Computed properties of Cd3PSb (Cmme)

This crystal was built from Cd3PAs (Cmme; itself made from Cd3As2 by substitution) by replacing As by Sb.

Method
The geometry is from PBEsol (VASP, 450 eV cutoff) under symmetry constraints. Values from the machine-learned potential PET-OMat-S follow a separate relaxation.

Computing times, on virtual CPUs of a shared server
Method | k-points | One run
PBEsol (VASP) | 5×5×5 | 5.7 min on 1 CPU
r2SCAN (VASP) | 5×5×5 | 11 min on 2 CPUs
PET-OMat-S | n/a | under 1 s on 1 CPU
One run is the wall time to compute the 10-atom cell from scratch, at fixed geometry with those k-points, plus any analysis of its bands, orbitals and charges, which differs between methods.

A machine-learned potential finds that this structure, once disturbed, distorts and gains at least 73 meV per atom. The density of states is a broadened average over interpolated bands, and can be 20% or more from the value at the Fermi level itself. In a related crystal, the density of states at E_F still moved on a denser k-mesh. The formation energy's elemental references include orthorhombic P.

Structure
The crystal is orthorhombic (Cmme). Its primitive cell in extended XYZ format, in Å:
10
Lattice="3.9953 -4.8917 0 3.9953 4.8917 0 0 0 6.5982" pbc="T T T"
P 0 0 0
P 3.995 0 0
Sb 1.998 2.446 3.299
Sb 1.998 -2.446 3.299
Cd 5.993 0 1.717
Cd 3.995 2.446 5.63
Cd 1.998 0 4.881
Cd 3.995 -2.446 0.968
Cd 5.993 0 4.881
Cd 1.998 0 1.717

Stability
At 0 K, PET-OMat-S finds it unstable, with imaginary vibration at the zone centre (down to 51i cm⁻¹). In PBEsol it is unstable against its elements.

Properties
Method | Formation energy (eV/atom) | Volume per atom (Å³) | Bulk modulus (GPa) | Density of states at E_F (states/eV per atom)
PBEsol | 0.143 | 25.79 | n/a | 0.28
PET-OMat-S | 0.094 | 27.66 | 41 | n/a

It has no band gap in PBEsol, and the states at the Fermi level are mainly Cd s and Sb p.